Crystal record: MgNb5O12 (C2)

This crystal was derived from MgV5O12 (P1) by replacing V by Nb.

How was it computed?
Structure relaxed by r2SCAN in our DFT code. Also run on that structure: the hybrid HSE06 (our DFT code). Relaxed separately: the machine-learned potential MACE-MPA-0.

Computing times, on virtual CPUs of a shared AMD EPYC server
Method | k-points | One run
r2SCAN (our DFT code) | 6×5×5 | 2.8 min on 1 CPU
r2SCAN (VASP) | 6×5×5 | not given
r2SCAN+D3(BJ)-ATM (our DFT code) | 6×5×5 | 2.5 min on 2 CPUs
HSE06 (our DFT code) | 6×5×5 | 81 s on 8 CPUs
MACE-MPA-0 | n/a | under 1 s on 1 CPU
PBEsol+DMFT (w2dynamics) | 6×6×6 | not given
One run is the wall time to compute the 18-atom cell from scratch, at fixed geometry with those k-points, plus any analysis of its bands, orbitals and charges, which differs between methods. DMFT's k-points and times are for primitive cells, which can have fewer atoms, and one run covers its bands and all the iterations of its loop.

An atom moved by 1.0 Å as the cell relaxed, so its bonds may not be those that it was built with. A machine-learned potential finds that this structure, once disturbed, distorts and gains at least 12 meV per atom. HSE06 tends to make a metal's bands too wide and its moments too large, so a GGA is often nearer to measurement. The density of states is a broadened average over interpolated bands, and can be 20% or more from the value at the Fermi level itself. A review of the runs doubts the band gap, as a missing or small moment may come from starting with too little spin, or none.

Where are the atoms?
The crystal is monoclinic, C2 (No. 5), with a = 10.894 Å, b = 9.635 Å, c = 5.781 Å, β = 110.7°. Its sites are O 4c (0.1615, 0.128, 0.552), 4c (0.0960, 0.850, 0.382), 4c (0.1605, 0.413, 0.823), 4c (0.1537, 0.408, 0.317), 4c (0.3946, 0.490, 0.115), 4c (0.1318, 0.695, 0.026); Mg 2b (0, 0.003, 1/2); Nb 2a (0, 0.856, 0), 4c (0.2189, 0.522, 0.125), 4c (0.2343, 0.310, 0.630).

What is known of its stability?
At 0 K, MACE-MPA-0 finds it unstable, with imaginary vibration at the zone centre (down to 141i cm⁻¹).

What does the calculation predict?
Property | Method and value
Formation energy (eV/atom) | r2SCAN gives −2.708
Volume per atom (Å³) | r2SCAN gives 15.77, MACE-MPA-0 gives 15.98
Density of states within 0.4 eV of E_F (states/eV per atom) | r2SCAN gives 0.27, HSE06 gives 0.18

It has no band gap in r2SCAN, and the states at the Fermi level are mainly Nb d. It has none in HSE06 either. Dynamical mean-field theory (PBEsol+DMFT in w2dynamics; U = 3.1 eV and J = 0.48 eV on Nb d; a static U of 8 eV on O p) describes the paramagnet at 600 K. Such results depend on U and J, and some true Mott insulators stay metals. The paramagnet is a Fermi liquid. It has a mass enhancement of 1.2 and no large unscreened d moment.